Relaxed structures: Fe3Co2Cu7

Hydrostatic pressure was applied to Fe3Co2Cu7. The atoms and the lattice relaxed at each pressure.

Fe3Co2Cu7 (P-4m2), spin-polarized, relaxed in PBEsol (GPAW):
{"group": "P-4m2", "cell": {"a": 3.592, "c": 10.523}, "sites": [["Co", "2g", 0, 0.5, 0.1675], ["Cu", "1b", 0.5, 0.5, 0], ["Cu", "2f", 0.5, 0.5, 0.3321], ["Cu", "2g", 0, 0.5, 0.5002], ["Cu", "2g", 0, 0.5, 0.8357], ["Fe", "1a", 0, 0, 0], ["Fe", "2e", 0, 0, 0.3259]]}

Fe3Co2Cu7 (P-4m2), at 4 GPa, spin-polarized, relaxed in PBEsol (GPAW):
{"group": "P-4m2", "cell": {"a": 3.567, "c": 10.45}, "sites": [["Co", "2g", 0, 0.5, 0.1675], ["Cu", "1b", 0.5, 0.5, 0], ["Cu", "2f", 0.5, 0.5, 0.3322], ["Cu", "2g", 0, 0.5, 0.5002], ["Cu", "2g", 0, 0.5, 0.8355], ["Fe", "1a", 0, 0, 0], ["Fe", "2e", 0, 0, 0.3263]]}

Fe3Co2Cu7 (P-4m2), at 8 GPa, spin-polarized, relaxed in PBEsol (GPAW):
{"group": "P-4m2", "cell": {"a": 3.545, "c": 10.381}, "sites": [["Co", "2g", 0, 0.5, 0.1674], ["Cu", "1b", 0.5, 0.5, 0], ["Cu", "2f", 0.5, 0.5, 0.3324], ["Cu", "2g", 0, 0.5, 0.5002], ["Cu", "2g", 0, 0.5, 0.8354], ["Fe", "1a", 0, 0, 0], ["Fe", "2e", 0, 0, 0.3267]]}

Fe3Co2Cu7 (P-4m2), at 16 GPa, spin-polarized, relaxed in PBEsol (GPAW):
{"group": "P-4m2", "cell": {"a": 3.507, "c": 10.26}, "sites": [["Co", "2g", 0, 0.5, 0.1674], ["Cu", "1b", 0.5, 0.5, 0], ["Cu", "2f", 0.5, 0.5, 0.3326], ["Cu", "2g", 0, 0.5, 0.5003], ["Cu", "2g", 0, 0.5, 0.8351], ["Fe", "1a", 0, 0, 0], ["Fe", "2e", 0, 0, 0.3273]]}
